Computed properties of LaTlSeTe (R3m)

The starting structure is a calculated one from the Open Quantum Materials Database.

We optimised the atoms and lattice with plane-wave HSE06 in our DFT code, keeping the symmetry. We then ran RPA@r2SCAN (VASP) on the result. For comparison we relaxed it with r2SCAN (our DFT code).

Computing times, on virtual CPUs of a shared AMD EPYC server
Method | k-points | One run
HSE06 (our DFT code) | 5×5×5 | 66 s on 2 CPUs
r2SCAN (our DFT code) | 7×7×7 | 52 s on 1 CPU
TPSS (VASP) | 7×7×7 | not given
DSH (VASP) | 4×4×4 | not given
RPA@r2SCAN (VASP) | n/a | not given
One run is the wall time to compute the 4-atom cell from scratch, at fixed geometry with those k-points, plus any analysis of its bands, orbitals and charges, which differs between methods. One run of DSH (VASP) leaves out the run for its permittivity. Semilocal runs correct the energies, forces and stresses of HSE06 (our DFT code) for a coarse k-mesh, and a single run's time leaves them out. The RPA's time for a cell covers about twenty starts of its program, on the primitive cell and several k-meshes, which count as one run.

Spin-orbit coupling is left out of the properties listed below, though the crystal holds Te and Tl. The RPA's numerical error is about 5 meV per atom in a crystal with a clear gap and 15 in one without, or at times three times that, so it doesn't resolve smaller differences.

The crystal is trigonal (R3m). Its primitive cell in POSCAR format:
LaTlSeTe
1.0
-2.2671 3.9267 0
2.2671 3.9267 0
-2.2671 -1.3089 -7.9375
Se Te La Tl
1 1 1 1
Direct
0.2364 0.5271 0.2907
0.7599 0.4802 0.7203
0.5076 0.9848 0.4772
0.0017 0.9965 0.9948

Band gap (eV): HSE06 gives 1.89, r2SCAN gives 1.69
Formation energy (eV/atom): HSE06 gives −1.476, r2SCAN gives −1.508, RPA@r2SCAN gives −1.405
Volume per atom (Å³): HSE06 gives 35.33, r2SCAN gives 35.30
Bulk modulus (GPa): HSE06 gives 30, r2SCAN gives 32
Harmonic-mean electron mass (m_e): r2SCAN gives 1.134
Harmonic-mean hole mass (m_e): r2SCAN gives 0.33

In HSE06 the gap is indirect. BLYP in our DFT code disagrees on the volume per atom, giving 38.45 Å³. PBEsol in the program VASP disagrees on the band gap, giving 1.12 eV.

At 0 K, PBEsol in the program VASP finds no imaginary vibration at the zone centre.